Trigonal HfNbV2C4 from first principles

The starting structure is that of HfC (Fm-3m), with 1/2 of the Hf replaced by V and 1/4 of the Hf replaced by Nb in one ordered arrangement.

How was it computed?
Our DFT code relaxed the cell in r2SCAN, with our DFT code's soft PAW datasets, plane waves to 500 eV, Gaussian smearing of 0.1 eV. A copy was also relaxed with PBEsol (our DFT code) and the machine-learned potential PET-OMAD-S.

Computing times, on virtual CPUs of a shared AMD EPYC server
Method | k-points | One run
r2SCAN (our DFT code) | 12×12×12 | 2 min on 4 CPUs
r2SCAN (VASP) | 12×12×12 | not given
PBEsol (our DFT code) | 12×12×12 | 89 s on 4 CPUs
r2SCAN-L (VASP) | 12×12×12 | not given
r2SCAN+D3(BJ) (our DFT code) | 12×12×12 | 2.7 min on 2 CPUs
HSE06 (our DFT code) | 11×11×11 | 2.8 min on 16 CPUs
PET-OMAD-S | n/a | under 1 s on 1 CPU
One run is the wall time to compute the 16-atom cell from scratch, at fixed geometry with those k-points, plus any analysis of its bands, orbitals and charges, which differs between methods.

The formation energy's elemental references include diamond-cubic C. The density of states is a broadened average over interpolated bands, and can be 20% or more from the value at the Fermi level itself. The k-mesh alone can make changes of about 3% in the density of states, so its trend here is hardly resolved.

Where are the atoms?
The crystal is trigonal (R3m). Its primitive cell in fractional coordinates:
a, b, c = 3.099, 3.099, 20.062 Å; α, β, γ = 94.43°, 94.43°, 60°
C 0.6825 0.6825 0.0476
C 0.0619 0.0619 0.1857
C 0.4412 0.4412 0.3237
C 0.8184 0.8184 0.4553
C 0.1902 0.1902 0.5705
C 0.5618 0.5618 0.6855
C 0.9338 0.9338 0.8014
C 0.3105 0.3105 0.9316
V 0.9965 0.9965 0.9895
V 0.5035 0.5035 0.5106
V 0.8763 0.8763 0.629
V 0.2474 0.2474 0.7423
Nb 0.1299 0.1299 0.3896
Nb 0.6226 0.6226 0.8679
Hf 0.372 0.372 0.1161
Hf 0.7512 0.7512 0.2537

What does the calculation predict?
Property | r2SCAN | PBEsol | PET-OMAD-S
Formation energy (eV/atom) | −0.679 | −0.606 | −0.622
Bulk modulus (GPa) | n/a | n/a | 274
Density of states within 0.4 eV of E_F (states/eV per atom) | 0.39 | 0.41 | n/a

What is known of its stability?
At 0 K, PBEsol finds no imaginary vibration at the zone centre.